Triclinic In8N2SbPAs4 from first principles

This crystal was derived from In4NPAs2 (Cm; itself made from InP by substitution) by replacing 50% of the P by Sb in an ordered pattern.

Method
PBEsol: plane-wave DFT (Quantum ESPRESSO), gave the structure
PET-MAD-S 1.6: machine-learned potential, relaxed for itself

Computing times, on virtual CPUs of a shared server
Method | k-points | One run
PBEsol (Quantum ESPRESSO) | 5×5×4 | 6.9 min on 16 CPUs
PET-MAD-S 1.6 | n/a | under 1 s on 1 CPU
One run is the wall time to compute the 16-atom cell from scratch, at fixed geometry with those k-points, plus any analysis of its bands, orbitals and charges, which differs between methods.

The density of states is a broadened average over interpolated bands, and can be 20% or more from the value at the Fermi level itself. The formation energy's elemental references include orthorhombic P.

Structure
The crystal is triclinic (P1). Its primitive cell in POSCAR format:
In8N2SbPAs4
1.0
2.0552 -7.6428 0.0425
-2.06 -4.3674 6.3217
-4.119 -3.279 -6.2798
N Sb P As In
2 1 1 4 8
Direct
0.6079 0.26 0.6654
0.1107 0.7734 0.1768
0.0193 0.365 0.8377
0.536 0.8565 0.3318
0.6014 0.2748 0.1713
0.1122 0.7724 0.6631
0.4994 0.8478 0.8322
0.0079 0.342 0.3233
0.4507 0.0935 0.6553
0.9393 0.6215 0.1836
0.8015 0.1715 0.8178
0.3234 0.6864 0.3168
0.9067 0.6007 0.6494
0.4154 0.0822 0.1667
0.8341 0.1301 0.3552
0.3342 0.622 0.8537

Stability
At 0 K, PET-MAD-S 1.6 finds no imaginary vibration at the zone centre. Its PBEsol energy of mixing from In4NPAs2 and In4NSbAs2 in the Cm structure is +4 meV/atom.

Properties
Property | PBEsol | PET-MAD-S 1.6
Formation energy (eV/atom) | 0.020 | −0.126
Volume per atom (Å³) | 24.77 | 25.11
Bulk modulus (GPa) | n/a | 64
Density of states within 0.4 eV of E_F (states/eV per atom) | 0.17 | n/a

It has no band gap in PBEsol.